Relaxed structures: Sc2InGaN4

In Sc2InGaN4, one N atom in 16 (site 1 of 4) was replaced by C or O. All runs used one cell of 32 atoms, in which the atoms and the lattice relaxed.

Sc2InGaN4 (Pmm2), relaxed in PBE (VASP):
{"group": "Pmm2", "cell": {"a": 3.207, "b": 4.555, "c": 6.32}, "sites": [["Ga", "1d", 0.5, 0.5, 0.2535], ["In", "1a", 0, 0, 0.9988], ["N", "1b", 0, 0.5, 0.0188], ["N", "1b", 0, 0.5, 0.5028], ["N", "1c", 0.5, 0, 0.2539], ["N", "1c", 0.5, 0, 0.7343], ["Sc", "1a", 0, 0, 0.4912], ["Sc", "1d", 0.5, 0.5, 0.7466]]}

C substituting for N (site 1 of 4) in Sc2InGaN4 (Pmm2), 1 in 16, spin-polarized, relaxed in PBE (VASP):
{"group": "Fmm2", "cell": {"a": 9.106, "b": 12.881, "c": 12.687}, "sites": [["C", "4a", 0, 0, 0.7675], ["Ga", "8c", 0, 0.1253, 0.8761], ["Ga", "8c", 0, 0.126, 0.3753], ["In", "8b", 0.25, 0.25, 0.2492], ["In", "8d", 0.25, 0, 0.749], ["N", "4a", 0, 0, 0.0072], ["N", "4a", 0, 0, 0.2582], ["N", "4a", 0, 0, 0.5049], ["N", "8c", 0, 0.2471, 0.9989], ["N", "8c", 0, 0.2481, 0.2571], ["N", "16e", 0.2404, 0.125, 0.3775], ["N", "16e", 0.2494, 0.1258, 0.6165], ["Sc", "8b", 0.25, 0.25, 0.4951], ["Sc", "8c", 0, 0.124, 0.1231], ["Sc", "8c", 0, 0.1256, 0.6232], ["Sc", "8d", 0.2486, 0, 0.4961]]}

O substituting for N (site 1 of 4) in Sc2InGaN4 (Pmm2), 1 in 16, relaxed in PBE (VASP):
32
Lattice="-0.0136 4.5325 6.4672 0.0136 -4.5325 6.4672 6.5427 -4.5519 0" pbc="T T T"
N 3.057 -2.24 0.258
N 4.898 -4.181 1.645
Ga 1.469 -2.011 1.578
Ga 4.484 -2.231 1.743
Sc 6.485 -4.359 3.198
N 3.239 -2.244 3.33
Sc 3.251 -0.005 3.323
N 6.522 -2.281 3.543
Sc 1.563 -2.278 4.642
N 4.899 -4.568 4.763
N 1.621 -0.022 4.788
Sc 4.904 -2.267 4.91
Sc 1.598 2.257 4.91
O 6.536 -6.813 6.08
In 3.264 -4.537 6.407
In 6.486 -8.985 6.486
In 0.043 -0.09 6.486
In 3.251 -0.005 6.514
N 6.522 -2.281 6.637
N 3.459 -2.302 6.725
Ga 5.046 -2.531 8.045
N 4.919 -4.705 8.098
N 1.61 -4.37 8.098
N 1.617 -0.361 8.113
Ga 2.031 -2.311 8.211
N 6.522 -2.281 9.548
Sc 0.03 -0.183 9.665
Sc 3.251 -0.005 9.696
N 3.277 -2.298 9.798
Sc 4.952 -2.264 11.109
N 1.617 0.026 11.23
N 4.895 -4.52 11.256
